Computed properties of Sn2GeSiS8 (Cmm2)

This crystal was modelled from Sn2GeSiO8 (Cmm2; itself made from SnO2 by substitution) by replacing O by S.

How was it computed?
Structure relaxed by PBEsol in the program GPAW. Also run on that structure: SCAN (VASP). Relaxed separately: the machine-learned potential MACE-MPA-0.

Computing times, on virtual CPUs of a shared server
Method | k-points | One run
PBEsol (GPAW) | 6×6×5 | 2.6 min on 8 CPUs
SCAN (VASP) | 6×6×5 | not given
MACE-MPA-0 | n/a | under 1 s on 1 CPU
One run is the wall time to compute the 12-atom cell from scratch, at fixed geometry with those k-points, plus any analysis of its bands, orbitals and charges, which differs between methods.

A machine-learned potential finds that this structure, once disturbed, distorts and gains at least 176 meV per atom. The density of states is a broadened average over interpolated bands, and can be 20% or more from the value at the Fermi level itself. The formation energy's elemental references include the S8 molecule.

Where are the atoms?
The crystal is orthorhombic (Cmm2). Its primitive cell in POSCAR format:
Sn2GeSiS8
1.0
-4.163 -4.1441 0
-4.163 4.1441 0
0 0 -7.2246
S Si Ge Sn
8 1 1 2
Direct
0.816 0.816 0.7275
0.184 0.184 0.7275
0.688 0.312 0.0127
0.312 0.688 0.0127
0.8085 0.8085 0.2699
0.1915 0.1915 0.2699
0.7032 0.2968 0.49
0.2968 0.7032 0.49
0 0 0.4931
0.5 0.5 0.2605
0.5 0.5 0.7429
0 0 0.0033

What is known of its stability?
At 0 K, MACE-MPA-0 finds it unstable, with imaginary vibration at the zone centre (down to 227i cm⁻¹).

What does the calculation predict?
Property | Method and value
Formation energy (eV/atom) | PBEsol gives −0.233, MACE-MPA-0 gives −0.146
Volume per atom (Å³) | PBEsol gives 20.77, MACE-MPA-0 gives 21.72
Density of states within 0.4 eV of E_F (states/eV per atom) | PBEsol gives 0.20, SCAN gives 0.14

It has no band gap in PBEsol, and the states at the Fermi level are mainly S p.